Relaxed structures: RbMnI3

One point defect at a time was put into RbMnI3: I vacancy (2-fold site); Li interstitial. The perfect cell has 30 atoms. Its lattice was held, and the atoms relaxed.

RbMnI3 (P-1), spin-polarized, relaxed in PBEsol:
{"group": "P-1", "cell": {"a": 7.423, "b": 7.799, "c": 8.374, "alpha": 74.45, "beta": 87.1, "gamma": 66.46}, "sites": [["I", "2i", 0.1893, 0.1172, 0.6119], ["I", "2i", 0.2441, 0.0195, 0.1417], ["I", "2i", 0.2682, 0.5324, 0.8075], ["Mn", "2i", 0.3675, 0.1577, 0.8508], ["Rb", "2i", 0.2277, 0.4875, 0.2589]]}

A neutral I vacancy (2-fold site) in RbMnI3 (P-1), 30-atom cell, spin-polarized, relaxed in PBEsol:
29
Lattice="-5.1255 4.7645 -7.8818 6.5847 -2.4061 -8.3537 -10.5315 -7.1298 0.6426" pbc="T T T"
I -2.064 -0.974 -14.453
Rb -5.666 -0.438 -13.366
I 0.362 2.299 -13.194
I -6.4 -3.199 -11.13
I 0.607 -2.492 -11.02
Rb -1.387 0.837 -10.434
Rb -4.458 -6.163 -9.758
I -5.186 0.706 -9.782
Mn -5.248 -1.875 -9.217
I -9.743 -2.374 -9.13
Mn 2.17 -1.547 -9.146
I -2.759 -2.792 -8.987
I -0.817 -6.361 -8.934
I -8.085 -6.087 -8.714
Mn -12.24 -1.834 -8.158
I -1.435 1.77 -6.992
Mn 3.588 -3.18 -6.937
Mn -10.612 -3.214 -6.832
I -6.41 -2.077 -6.834
I 1.236 -1.949 -6.671
Mn -3.97 -3.062 -6.64
I -4.215 -5.604 -5.967
Rb -4.898 1.283 -5.921
Rb -7.838 -5.723 -5.05
I -2.517 -1.816 -4.866
I -9.574 -2.478 -4.567
I -8.833 -7.562 -2.042
Rb -3.976 -3.447 -1.917
I -2.046 -0.328 -1.03

A neutral Li interstitial in RbMnI3 (P-1), 30-atom cell, spin-polarized, relaxed in PBEsol:
31
Lattice="-5.1255 4.7645 -7.8818 6.5847 -2.4061 -8.3537 -10.5315 -7.1298 0.6426" pbc="T T T"
I -7.254 -4.321 -14.557
I -2.13 -1.053 -14.488
Rb -5.703 -0.817 -13.696
I -0.512 2.366 -12.782
Li -3.197 2.418 -12.214
I 0.92 -2.763 -11.153
I -6.85 -2.561 -10.763
I -4.385 0.864 -10.091
Rb -4.258 -6.409 -9.801
Rb -0.837 0.19 -9.733
Mn 2.499 -1.898 -9.246
Mn -4.984 -1.604 -9.218
I -7.796 -6.413 -9.078
I -2.725 -2.981 -9.072
I -10.335 -3.032 -8.597
Mn -12.603 -1.677 -8.551
Mn 3.351 -3.244 -7.116
I 0.952 -2.076 -6.951
I -6.05 -1.556 -6.768
Mn -3.876 -3.083 -6.66
I -1.374 1.408 -6.304
I -4.449 -5.624 -6.186
Mn -11.498 -3.17 -6.203
Rb -8.029 -5.175 -5.629
Rb -4.987 1.891 -5.639
I -2.251 -2.346 -4.77
I -9.817 -2.224 -4.438
I -9.131 -7.03 -2.667
Rb -3.47 -4.081 -1.856
I -7.049 -3.876 -1.073
I -1.667 -0.657 -0.874
